Relaxed structures: HfZr3O8

In HfZr3O8, one Zr atom in 12 (site 2 of 2) was replaced by Nb or Ta. All runs used one cell of 48 atoms, in which the atoms and the lattice relaxed.

Nb substituting for Zr (site 2 of 2) in HfZr3O8 (I-42m), 1 in 12, spin-polarized, relaxed in r2SCAN (VASP):
{"group": "I-4m2", "cell": {"a": 7.182, "c": 20.79}, "sites": [["Hf", "4e", 0, 0, 0.25], ["Hf", "4f", 0, 0.5, 0.5008], ["Nb", "2b", 0, 0, 0.5], ["O", "8i", 0, 0.2425, 0.4521], ["O", "8i", 0, 0.2453, 0.9503], ["O", "8i", 0, 0.2465, 0.7004], ["O", "8i", 0, 0.2466, 0.2007], ["O", "8i", 0, 0.2518, 0.8249], ["O", "8i", 0, 0.2519, 0.3255], ["O", "8i", 0, 0.2643, 0.0748], ["O", "8i", 0, 0.2646, 0.5749], ["Zr", "2a", 0, 0, 0], ["Zr", "2c", 0, 0.5, 0.25], ["Zr", "2d", 0, 0.5, 0.75], ["Zr", "16j", 0.2492, 0.25, 0.6248]]}

Nb substituting for Zr (site 2 of 2) in HfZr3O8 (I-42m), 1 in 12, spin-polarized, relaxed in PBEsol (VASP):
{"group": "I-4m2", "cell": {"a": 7.153, "c": 20.594}, "sites": [["Hf", "4e", 0, 0, 0.25], ["Hf", "4f", 0, 0.5, 0.5006], ["Nb", "2b", 0, 0, 0.5], ["O", "8i", 0, 0.2412, 0.4508], ["O", "8i", 0, 0.2442, 0.9489], ["O", "8i", 0, 0.2466, 0.1994], ["O", "8i", 0, 0.2466, 0.699], ["O", "8i", 0, 0.2523, 0.8237], ["O", "8i", 0, 0.2523, 0.3243], ["O", "8i", 0, 0.2643, 0.5734], ["O", "8i", 0, 0.2657, 0.0737], ["Zr", "2a", 0, 0, 0], ["Zr", "2c", 0, 0.5, 0.25], ["Zr", "2d", 0, 0.5, 0.75], ["Zr", "16j", 0.2491, 0.2499, 0.6248]]}

Ta substituting for Zr (site 2 of 2) in HfZr3O8 (I-42m), 1 in 12, spin-polarized, relaxed in r2SCAN (VASP):
{"group": "I-4m2", "cell": {"a": 7.185, "c": 20.787}, "sites": [["Hf", "4e", 0, 0, 0.2501], ["Hf", "4f", 0, 0.5, 0.5009], ["O", "8i", 0, 0.2427, 0.4525], ["O", "8i", 0, 0.2452, 0.9503], ["O", "8i", 0, 0.2466, 0.2008], ["O", "8i", 0, 0.2466, 0.7004], ["O", "8i", 0, 0.2517, 0.8249], ["O", "8i", 0, 0.252, 0.3257], ["O", "8i", 0, 0.2643, 0.0749], ["O", "8i", 0, 0.2646, 0.5749], ["Ta", "2b", 0, 0, 0.5], ["Zr", "2a", 0, 0, 0], ["Zr", "2c", 0, 0.5, 0.25], ["Zr", "2d", 0, 0.5, 0.75], ["Zr", "16j", 0.2493, 0.2502, 0.6248]]}

Ta substituting for Zr (site 2 of 2) in HfZr3O8 (I-42m), 1 in 12, spin-polarized, relaxed in PBEsol (VASP):
{"group": "I-4m2", "cell": {"a": 7.156, "c": 20.58}, "sites": [["Hf", "4e", 0, 0, 0.2502], ["Hf", "4f", 0, 0.5, 0.5007], ["O", "8i", 0, 0.2406, 0.4513], ["O", "8i", 0, 0.2444, 0.9488], ["O", "8i", 0, 0.2462, 0.1995], ["O", "8i", 0, 0.2466, 0.6989], ["O", "8i", 0, 0.2522, 0.8235], ["O", "8i", 0, 0.2528, 0.3245], ["O", "8i", 0, 0.2625, 0.5732], ["O", "8i", 0, 0.2662, 0.0736], ["Ta", "2b", 0, 0, 0.5], ["Zr", "2a", 0, 0, 0], ["Zr", "2c", 0, 0.5, 0.25], ["Zr", "2d", 0, 0.5, 0.75], ["Zr", "16j", 0.2493, 0.2503, 0.6249]]}
